AgKH2 (R3m)

This crystal was built from CsRbH2 (R3m) by replacing Rb by K, then replacing Cs by Ag.

Our DFT code relaxed the cell in r2SCAN, with our DFT code's soft PAW datasets, plane waves to 500 eV, Gaussian smearing of 0.02 eV. That geometry also served for the hybrid DD-RSH-CAM (our DFT code). A copy was also relaxed with PBEsol (VASP).

Computing times, on virtual CPUs of a shared AMD EPYC server
Method | k-points | One run
r2SCAN (our DFT code) | 8×8×8 | 23 s on 1 CPU
PBEsol (VASP) | 8×8×8 | not given
r2SCAN+D4 (our DFT code) | 8×8×8 | 24 s on 1 CPU
DD-RSH-CAM (our DFT code) | 5×5×5 | 30 s on 1 CPU
RPA@r2SCAN (VASP) | n/a | not given
One run is the wall time to compute the 4-atom cell from scratch, at fixed geometry with those k-points, plus any analysis of its bands, orbitals and charges, which differs between methods. One run of DD-RSH-CAM (our DFT code) leaves out the run for its permittivity. The RPA's time for a cell covers about twenty starts of its program, on the primitive cell and several k-meshes, which count as one run.

A machine-learned potential finds that this structure, once disturbed, distorts and gains at least 333 meV per atom. DD-RSH-CAM is a range-separated dielectric-dependent hybrid on PBE, with full exact exchange at short range and a share 1/ε∞ at long range. Its range is here the published mean, and isn't fitted. By the cell's electronic permittivity in r2SCAN, 1/ε∞ is 19.3%.

Property | r2SCAN | DD-RSH-CAM | PBEsol
Band gap (eV) | 1.09 | 2.34 | 0.48
Formation energy (eV/atom) | 0.255 | n/a | 0.274
Volume per atom (Å³) | 14.49 | n/a | 13.67
Harmonic-mean electron mass (m_e) | 0.403 | n/a | 0.398
Harmonic-mean hole mass (m_e) | 0.96 | n/a | 0.79
Long-wavelength refractive index | 2.27 | n/a | 2.58

In r2SCAN the gap is indirect; the valence edge is mainly H s and Ag d; the conduction edge is mainly Ag s and K s. The cohesive energies that follow leave out zero-point motion and spin-orbit coupling. Auxiliary-field quantum Monte Carlo (AFQMC, in our DFT code with VASP) gives a cohesive energy of 1.83 ± 0.05 eV/atom at the r2SCAN geometry, while PBEsol gives 1.88, r2SCAN gives 1.84, Hartree-Fock gives 0.95 and the RPA on Hartree-Fock's orbitals gives 1.59.

At 0 K, r2SCAN finds it unstable, with imaginary vibration at the zone centre (down to 505i cm⁻¹). In r2SCAN it is unstable against its elements. The RPA's numerical error is about 5 meV per atom in a crystal with a clear gap and 15 in one without, or at times three times that, so it doesn't resolve smaller differences. In RPA@r2SCAN (VASP), at the r2SCAN geometry, this crystal's formation energy from the elements is 0.306 eV/atom.

The crystal is trigonal (R3m). Its primitive cell in POSCAR format:
AgKH2
1.0
1.6282 2.8201 0
-1.6282 2.8201 0
0 -1.88 6.3117
H K Ag
2 1 1
Direct
0.3966 0.3966 0.1897
0.2575 0.2575 0.7726
0.8324 0.8324 0.4972
0.0075 0.0075 0.0225

K has 6 H at 2.56 to 2.70 Å; Ag has 6 H at 2.16 to 2.45 Å.